Computed properties of TaNb3Ga4 (Cm)

TaNb3Ga4 was modelled from NbB (Cmcm) by replacing B by Ga, then replacing 25% of the Nb by Ta in an ordered pattern.

How was it computed?
The DFT code relaxed the cell in r2SCAN, with the DFT code's soft PAW datasets, plane waves to 500 eV, Gaussian smearing of 0.1 eV. A copy was also relaxed with PBEsol and the machine-learned potential PET-MAD-S 1.6.

Computing times, on virtual CPUs of a shared AMD EPYC server
Method | k-points | One run
r2SCAN | 7×7×7 | 2 min on 1 CPU
PBEsol | 7×7×7 | 83 s on 1 CPU
r2SCAN+SOC | 7×7×7 | 2.6 min on 2 CPUs
PET-MAD-S 1.6 | n/a | under 1 s on 1 CPU
One run is the wall time to compute the 8-atom cell from scratch, at fixed geometry with those k-points, plus any analysis of its bands, orbitals and charges, which differs between methods.

The density of states is a broadened average over interpolated bands, and can be 20% or more from the value at the Fermi level itself.

Where are the atoms?
The crystal is monoclinic (Cm). Its primitive cell in POSCAR format:
TaNb3Ga4
1.0
3.7384 3.5372 0.0004
3.7384 -3.5372 -0.0004
0 1.768 -4.959
Ga Ta Nb
4 1 3
Direct
0.336 0.914 0.1572
0.8357 0.4143 0.1575
0.6642 0.0859 0.8427
0.1641 0.5858 0.8427
0.2032 0.0468 0.6867
0.7027 0.5473 0.6887
0.7974 0.9532 0.3123
0.2968 0.4526 0.3123

What does the calculation predict?
Formation energy (eV/atom): r2SCAN gives −0.381, PBEsol gives −0.349, PET-MAD-S 1.6 gives −0.370
Volume per atom (Å³): r2SCAN gives 16.39, PBEsol gives 16.12, PET-MAD-S 1.6 gives 16.47
Bulk modulus (GPa): PBEsol gives 174, PET-MAD-S 1.6 gives 153
Density of states within 0.4 eV of E_F (states/eV per atom): r2SCAN gives 0.28, PBEsol gives 0.30
Shear modulus (GPa): PBEsol gives 81, PET-MAD-S 1.6 gives 72
Debye temperature from elasticity (K): PBEsol gives 383, PET-MAD-S 1.6 gives 364

It has no band gap in r2SCAN, and the states at the Fermi level are mainly Nb d and Ta d.

What is known of its stability?
At 0 K, r2SCAN finds no imaginary vibration at the zone centre.